CuFe11O17 (Cm)

The starting structure is that of NaAl11O17 (R3m), with Al replaced by Fe, and Na replaced by Cu.

VASP relaxed the atoms and the lattice in PBE+U, with PBE PAW potentials (O, Fe_pv, Cu), a 520 eV cutoff, Gaussian smearing of 0.05 eV, U = 5.3 eV on Fe d and 4×4×4 k-points along the computed cell's own vectors. r2SCAN was run once at that geometry, with no U, from the same starting spins. The spins are collinear and spin–orbit coupling is left out, so no moment has an orbital part. An atom's moment is the part within a sphere round it, so the atoms' moments needn't add up to the cell's. In a test, such moments on V to Ni lay typically 0.2 to 0.4 μB from measured ordered moments. In a test, a search of spin orders like the one below ended with antiparallel spins for three in four known antiferromagnets, and with parallel ones for seven in eight ferromagnets.

Computing times, on virtual CPUs of a shared server
Method | k-points | Work | Runs | Total CPU time
PBE+U (VASP) | 4×4×4 | 1 cell of 29 atoms, relaxed | 7 | 14 h
r2SCAN (VASP) | 4×4×4 | 1 cell of 29 atoms, fixed geometry | 1 | 4.9 h
A total includes any relaxation, mostly from another method's geometry, and further runs for band edges, spin states, other properties or references, whose cells and meshes can differ.

The atoms moved far, or the cell changed much in shape, as it relaxed. So its bonds may not be those of the starting structure. The relaxed crystal lies within 0.1 Å of the higher symmetry R3m. In a test of crystals so near a higher symmetry, about one in twenty had stopped over 1 meV per atom short of its minimum. The PBE+U formation energy is against the pure elements, each relaxed by the same method but with no U on Fe. It includes the fitted corrections of Wang et al. (2021) that the Materials Project uses: −0.687 eV for each O and −2.256 eV for each Fe. In a test on known compounds, such values lay typically 0.05 eV per atom from measured enthalpies, and over 0.18 in one case of ten. It doesn't show whether the crystal is stable against other compounds.

The crystal is monoclinic (Cm). Its 29-atom cell in POSCAR format:
CuFe11O17
1.0
-6.0239 -0.006 -0.0063
3.0068 -5.2079 0
3.0264 1.7473 12.1697
O Fe Cu
17 11 1
Direct
0.5958 0.2979 0.8942
0.1887 0.0944 0.281
0.0943 0.8115 0.9051
0.3875 0.1938 0.1035
0.6954 0.6059 0.2958
0.8102 0.4051 0.7176
0.6954 0.0895 0.2958
0.001 0.5005 0.5055
0.9132 0.7196 0.1025
0.0943 0.2828 0.9051
0.3106 0.9055 0.7176
0.2086 0.6043 0.2963
0.3106 0.4051 0.7176
0.6217 0.8108 0.9051
0.9132 0.1936 0.1025
0.4074 0.7037 0.1123
0.8127 0.9063 0.721
0.1971 0.0985 0.7915
0.9987 0.9993 0.9993
0.691 0.5925 0.7912
0.691 0.0985 0.7912
0.9054 0.4527 0.3592
0.1012 0.5506 0.6546
0.7007 0.3504 0.0503
0.3007 0.6503 0.9504
0.3048 0.9034 0.2069
0.3048 0.4015 0.2069
0.8104 0.9052 0.2115
0.5903 0.7952 0.3936

Spin moments in μB, in the same order of atoms:
PBE+U: 0.04 0.10 0.07 0.09 0.08 0.12 0.08 0.07 −0.02 0.07 0.12 0.25 0.12 0.08 −0.02 −0.01 0.33 4.25 4.24 4.25 4.25 4.17 −4.12 −4.18 −4.17 4.26 4.26 −4.25 0.10
r2SCAN: 0.05 0.11 0.09 0.10 0.10 0.16 0.10 0.08 −0.03 0.09 0.16 0.32 0.16 0.09 −0.03 −0.01 0.42 4.03 4.02 4.03 4.03 3.93 −3.80 −3.91 −3.90 4.06 4.06 −4.02 0.13

Net spin moment of the 29-atom cell: PBE+U gives 15.00 μB, r2SCAN gives 14.99 μB
Formation energy: PBE+U gives −1.567 eV/atom
Volume: PBE+U gives 13.17 Å³ per atom

In PBE+U the state given has antiparallel spins that don't cancel, and a gap at the computed k-points. Its spins started with sizes of 5 μB on Fe. The crystal was first relaxed from a start with parallel spins, and two other patterns of signs were then tried at that geometry. The lower lay 171 meV per atom of Fe below the first state, so it was relaxed in its turn and is the one given. The first had parallel spins, with a net moment of 55.00 μB for this cell. An order that wasn't tried may lie lower. The relaxation kept the symmetry of the atoms and their starting spins. Any distortions of under 0.02 Å were then averaged out. The crystal started in the space group R3m and ended in Cm. That change may belong to this one state at 0 K, and need not be seen in a sample.